Triclinic Ag2VO2F from first principles

The starting structure is that of Li2NiO2F (C2/m), with Ni replaced by V, and Li replaced by Ag.

Method
VASP relaxed the atoms and the lattice in PBE+U, with PBE PAW potentials (O, F, V_pv, Ag), a 520 eV cutoff, Gaussian smearing of 0.05 eV, U = 3.25 eV on V d and 7×4×1 k-points along the computed cell's own vectors. r2SCAN was run once at that geometry, with no U, from the same starting spins. The spins are collinear and spin–orbit coupling is left out, so no moment has an orbital part. An atom's moment is the part within a sphere round it, so the atoms' moments needn't add up to the cell's. In a test, such moments on V to Ni lay typically 0.2 to 0.4 μB from measured ordered moments. In a test, a search of spin orders like the one below ended with antiparallel spins for three in four known antiferromagnets, and with parallel ones for seven in eight ferromagnets.

Computing times, on virtual CPUs of a shared Intel Xeon server
Method | k-points | Work | Runs | Total CPU time
PBE+U (VASP) | 7×4×1 | 1 cell of 24 atoms, relaxed | 31 | 33 h
r2SCAN (VASP) | 7×4×1 | 1 cell of 24 atoms, fixed geometry | 1 | 2.3 h
A total includes any relaxation, mostly from another method's geometry, and further runs for band edges, spin states, other properties or references, whose cells and meshes can differ.

The atoms moved far, or the cell changed much in shape, as it relaxed. So its bonds may not be those of the starting structure. The relaxed crystal lies within 0.1 Å of the higher symmetry C2/m. In a test of crystals so near a higher symmetry, about one in twenty had stopped over 1 meV per atom short of its minimum. The PBE+U formation energy is against the pure elements, each relaxed by the same method but with no U on V. It includes the fitted corrections of Wang et al. (2021) that the Materials Project uses: −0.687 eV for each O, −0.462 eV for each F and −1.700 eV for each V. In a test on known compounds, such values lay typically 0.05 eV per atom from measured enthalpies, and over 0.18 in one case of ten. It doesn't show whether the crystal is stable against other compounds.

Structure
The crystal is triclinic (P-1). Its 24-atom cell in extended XYZ format, in Å:
24
Lattice="2.5958 -1.5697 0.8197 2.551 4.6035 0.7625 -6.3427 -0.1304 19.0361" pbc="T T T"
O 0.426 1.502 4.469
O -4.196 -0.116 15.358
O -3.098 -0.138 17.84
O 1.924 -0.045 2.807
O 3 3.019 5.26
O -1.622 1.401 16.15
O -3.12 2.948 17.811
O 1.902 3.042 2.779
F 1.607 2.942 9.216
F -0.23 1.479 12.193
F -0.966 1.425 8.425
F -2.803 -0.038 11.402
V 2.461 1.488 4.036
V -1.084 2.933 17.374
V -0.112 -0.029 3.245
V -3.657 1.416 16.583
Ag 2.585 -0.026 0.805
Ag -0.609 2.995 10.295
Ag -3.513 -0.085 13.363
Ag -0.256 1.471 6.464
Ag 2.562 3.06 0.777
Ag -0.587 -0.092 10.324
Ag -0.94 1.432 14.154
Ag 2.318 2.988 7.256

Spin moments in μB, in the same order of atoms:
PBE+U: 0.00 0.00 0.00 0.00 0.00 0.00 0.00 0.00 0.00 0.00 0.00 0.00 1.88 1.88 −1.88 −1.88 0.00 0.00 0.00 0.00 0.00 0.00 0.00 0.00
r2SCAN: 0.02 0.02 −0.01 −0.01 −0.02 −0.02 0.01 0.01 0.00 0.00 0.00 0.00 −1.79 −1.79 1.79 1.79 0.01 0.00 0.00 0.00 −0.01 0.00 0.00 0.00

Results
Property | Method and value
Net spin moment of the 24-atom cell | PBE+U gives 0.00 μB, r2SCAN gives 0.01 μB
Formation energy | PBE+U gives −1.564 eV/atom
Volume | PBE+U gives 13.97 Å³ per atom

In PBE+U the state given has antiparallel spins that cancel, and a gap at the computed k-points. Its spins started with sizes of 3 μB on V. The cell was doubled to hold this order. The crystal was first relaxed from a start with parallel spins, and two other patterns of signs were then tried at that geometry. The lower lay 26 meV per atom of V below the first state, so it was relaxed in its turn and is the one given. The first had parallel spins, with a net moment of 7.99 μB for this cell. An order that wasn't tried may lie lower. The relaxation kept the symmetry of the atoms and their starting spins. Any distortions of under 0.02 Å were then averaged out. The crystal started in the space group C2/m and ended in P-1. That change may belong to this one state at 0 K, and need not be seen in a sample.